Trigonal Pb2Ge5C from first principles

This crystal was modelled from Sn2Ge5C (P3m1; itself made from Ge by substitution) by replacing Sn by Pb.

We optimised the atoms and lattice with plane-wave PBEsol in VASP, keeping the symmetry. For comparison we relaxed it with the machine-learned potential MACE-MPA-0.

Computing times, on virtual CPUs of a shared server
Method | k-points | One run
PBEsol (VASP) | 10×10×3 | 4.7 min on 2 CPUs
TPSS (VASP) | 10×10×3 | 7.6 min on 2 CPUs
MACE-MPA-0 | n/a | under 1 s on 1 CPU
One run is the wall time to compute the 8-atom cell from scratch, at fixed geometry with those k-points, plus any analysis of its bands, orbitals and charges, which differs between methods.

A machine-learned potential finds that this structure, once disturbed, distorts and gains at least 195 meV per atom. The density of states is a broadened average over interpolated bands, and can be 20% or more from the value at the Fermi level itself. The formation energy's elemental references include diamond-cubic C.

Formation energy (eV/atom): PBEsol gives 0.656, MACE-MPA-0 gives 0.537
Volume per atom (Å³): PBEsol gives 23.85, MACE-MPA-0 gives 24.25
Bulk modulus (GPa): MACE-MPA-0 gives 53
Density of states at E_F (states/eV per atom): PBEsol gives 0.30

It has no band gap in PBEsol.

At 0 K, MACE-MPA-0 finds no imaginary vibration in a supercell of 32 atoms. In PBEsol it is unstable against its elements.

{"space_group": "P3m1 (No. 156)", "abc_angstrom": [3.999, 3.999, 13.781], "angles": [90, 90, 120], "sites": [["C", "1b", 0.3333, 0.6667, 0.3485], ["Ge", "1a", 0, 0, 0.3745], ["Ge", "1a", 0, 0, 0.9114], ["Ge", "1a", 0, 0, 0.0872], ["Ge", "1c", 0.6667, 0.3333, 0.6722], ["Ge", "1c", 0.6667, 0.3333, 0.8503], ["Pb", "1a", 0, 0, 0.5749], ["Pb", "1b", 0.3333, 0.6667, 0.181]]}